Relaxed structures: MgFe2Pd9

In MgFe2Pd9, one Fe atom in 8 was replaced by Cr or Ru. All runs used one cell of 48 atoms, in which the atoms and the lattice relaxed.

MgFe2Pd9 (P4/mmm), spin-polarized, relaxed in PBEsol:
{"group": "P4/mmm", "cell": {"a": 3.853, "c": 11.542}, "sites": [["Fe", "2g", 0, 0, 0.333], ["Mg", "1a", 0, 0, 0], ["Pd", "1c", 0.5, 0.5, 0], ["Pd", "2e", 0, 0.5, 0.5], ["Pd", "2h", 0.5, 0.5, 0.337], ["Pd", "4i", 0, 0.5, 0.1742]]}

Cr substituting for Fe in MgFe2Pd9 (P4/mmm), 1 in 8, spin-polarized, relaxed in PBEsol:
{"group": "I4mm", "cell": {"a": 7.706, "c": 23.109}, "sites": [["Cr", "2a", 0, 0, 0.1669], ["Fe", "2a", 0, 0, 0.3333], ["Fe", "2a", 0, 0, 0.6665], ["Fe", "2a", 0, 0, 0.8336], ["Fe", "4b", 0, 0.5, 0.1665], ["Fe", "4b", 0, 0.5, 0.3335], ["Mg", "2a", 0, 0, 0.0001], ["Mg", "2a", 0, 0, 0.4999], ["Mg", "4b", 0, 0.5, 0.4998], ["Pd", "8c", 0.2494, 0.2494, 0.8317], ["Pd", "8c", 0.2497, 0.2497, 0.5], ["Pd", "8c", 0.2498, 0.2498, 0.1684], ["Pd", "8d", 0, 0.2496, 0.7499], ["Pd", "8d", 0, 0.2497, 0.5871], ["Pd", "8d", 0, 0.25, 0.4128], ["Pd", "8d", 0, 0.2501, 0.9131], ["Pd", "8d", 0, 0.2508, 0.0865], ["Pd", "8d", 0, 0.251, 0.2505]]}

Ru substituting for Fe in MgFe2Pd9 (P4/mmm), 1 in 8, spin-polarized, relaxed in PBEsol:
{"group": "I4mm", "cell": {"a": 7.712, "c": 23.119}, "sites": [["Fe", "2a", 0, 0, 0.334], ["Fe", "2a", 0, 0, 0.6665], ["Fe", "2a", 0, 0, 0.8337], ["Fe", "4b", 0, 0.5, 0.1666], ["Fe", "4b", 0, 0.5, 0.3341], ["Mg", "2a", 0, 0, 0.4998], ["Mg", "2a", 0, 0, 0.9998], ["Mg", "4b", 0, 0.5, 0.4995], ["Pd", "8c", 0.2495, 0.2495, 0.8316], ["Pd", "8c", 0.2497, 0.2497, 0.4999], ["Pd", "8c", 0.2498, 0.2498, 0.1685], ["Pd", "8d", 0, 0.2496, 0.587], ["Pd", "8d", 0, 0.2496, 0.7499], ["Pd", "8d", 0, 0.2499, 0.913], ["Pd", "8d", 0, 0.25, 0.4129], ["Pd", "8d", 0, 0.2509, 0.2505], ["Pd", "8d", 0, 0.251, 0.0865], ["Ru", "2a", 0, 0, 0.167]]}
